Relaxed structures: Ga3Al2N5

Hydrostatic pressure was applied to Ga3Al2N5. The atoms and the lattice relaxed at each pressure.

Ga3Al2N5 (I-4m2), relaxed in r2SCAN (VASP):
{"group": "I-4m2", "cell": {"a": 3.15, "c": 22.206}, "sites": [["Al", "4e", 0, 0, 0.298], ["Ga", "2b", 0, 0, 0.5], ["Ga", "4e", 0, 0, 0.1028], ["N", "2c", 0, 0.5, 0.25], ["N", "4f", 0, 0.5, 0.0513], ["N", "4f", 0, 0.5, 0.6546]]}

Ga3Al2N5 (I-4m2), relaxed in PBEsol (VASP):
{"group": "I-4m2", "cell": {"a": 3.149, "c": 22.19}, "sites": [["Al", "4e", 0, 0, 0.2982], ["Ga", "2b", 0, 0, 0.5], ["Ga", "4e", 0, 0, 0.1024], ["N", "2c", 0, 0.5, 0.25], ["N", "4f", 0, 0.5, 0.0511], ["N", "4f", 0, 0.5, 0.654]]}

Ga3Al2N5 (I-4m2), relaxed in mBEEF (VASP):
{"group": "I-4m2", "cell": {"a": 3.139, "c": 22.129}, "sites": [["Al", "4e", 0, 0, 0.2979], ["Ga", "2b", 0, 0, 0.5], ["Ga", "4e", 0, 0, 0.103], ["N", "2c", 0, 0.5, 0.25], ["N", "4f", 0, 0.5, 0.0514], ["N", "4f", 0, 0.5, 0.6547]]}

Ga3Al2N5 (I-4m2), at 2 GPa, relaxed in r2SCAN (VASP):
{"group": "I-4m2", "cell": {"a": 3.139, "c": 22.135}, "sites": [["Al", "4e", 0, 0, 0.2979], ["Ga", "2b", 0, 0, 0.5], ["Ga", "4e", 0, 0, 0.1028], ["N", "2c", 0, 0.5, 0.25], ["N", "4f", 0, 0.5, 0.0513], ["N", "4f", 0, 0.5, 0.6547]]}

Ga3Al2N5 (I-4m2), at 2 GPa, relaxed in PBEsol (VASP):
{"group": "I-4m2", "cell": {"a": 3.139, "c": 22.114}, "sites": [["Al", "4e", 0, 0, 0.2018], ["Ga", "2a", 0, 0, 0], ["Ga", "4e", 0, 0, 0.3976], ["N", "2d", 0, 0.5, 0.75], ["N", "4f", 0, 0.5, 0.1541], ["N", "4f", 0, 0.5, 0.5512]]}

Ga3Al2N5 (I-4m2), at 2 GPa, relaxed in mBEEF (VASP):
{"group": "I-4m2", "cell": {"a": 3.129, "c": 22.058}, "sites": [["Al", "4e", 0, 0, 0.2979], ["Ga", "2b", 0, 0, 0.5], ["Ga", "4e", 0, 0, 0.1031], ["N", "2c", 0, 0.5, 0.25], ["N", "4f", 0, 0.5, 0.0515], ["N", "4f", 0, 0.5, 0.6547]]}

Ga3Al2N5 (I-4m2), at 4 GPa, relaxed in r2SCAN (VASP):
{"group": "I-4m2", "cell": {"a": 3.13, "c": 22.067}, "sites": [["Al", "4e", 0, 0, 0.2979], ["Ga", "2b", 0, 0, 0.5], ["Ga", "4e", 0, 0, 0.1028], ["N", "2c", 0, 0.5, 0.25], ["N", "4f", 0, 0.5, 0.0513], ["N", "4f", 0, 0.5, 0.6547]]}

Ga3Al2N5 (I-4m2), at 4 GPa, relaxed in PBEsol (VASP):
{"group": "I-4m2", "cell": {"a": 3.129, "c": 22.04}, "sites": [["Al", "4e", 0, 0, 0.2982], ["Ga", "2b", 0, 0, 0.5], ["Ga", "4e", 0, 0, 0.1024], ["N", "2c", 0, 0.5, 0.25], ["N", "4f", 0, 0.5, 0.0512], ["N", "4f", 0, 0.5, 0.6541]]}

Ga3Al2N5 (I-4m2), at 4 GPa, relaxed in mBEEF (VASP):
{"group": "I-4m2", "cell": {"a": 3.12, "c": 21.991}, "sites": [["Al", "4e", 0, 0, 0.2979], ["Ga", "2b", 0, 0, 0.5], ["Ga", "4e", 0, 0, 0.1031], ["N", "2c", 0, 0.5, 0.25], ["N", "4f", 0, 0.5, 0.0515], ["N", "4f", 0, 0.5, 0.6547]]}

Ga3Al2N5 (I-4m2), at 6 GPa, relaxed in r2SCAN (VASP):
{"group": "I-4m2", "cell": {"a": 3.121, "c": 22.002}, "sites": [["Al", "4e", 0, 0, 0.2021], ["Ga", "2a", 0, 0, 0], ["Ga", "4e", 0, 0, 0.3972], ["N", "2d", 0, 0.5, 0.75], ["N", "4f", 0, 0.5, 0.1547], ["N", "4f", 0, 0.5, 0.5514]]}

Ga3Al2N5 (I-4m2), at 6 GPa, relaxed in PBEsol (VASP):
{"group": "I-4m2", "cell": {"a": 3.119, "c": 21.969}, "sites": [["Al", "4e", 0, 0, 0.2018], ["Ga", "2a", 0, 0, 0], ["Ga", "4e", 0, 0, 0.3975], ["N", "2d", 0, 0.5, 0.75], ["N", "4f", 0, 0.5, 0.1541], ["N", "4f", 0, 0.5, 0.5512]]}

Ga3Al2N5 (I-4m2), at 6 GPa, relaxed in mBEEF (VASP):
{"group": "I-4m2", "cell": {"a": 3.111, "c": 21.927}, "sites": [["Al", "4e", 0, 0, 0.2978], ["Ga", "2b", 0, 0, 0.5], ["Ga", "4e", 0, 0, 0.1032], ["N", "2c", 0, 0.5, 0.25], ["N", "4f", 0, 0.5, 0.0515], ["N", "4f", 0, 0.5, 0.6548]]}
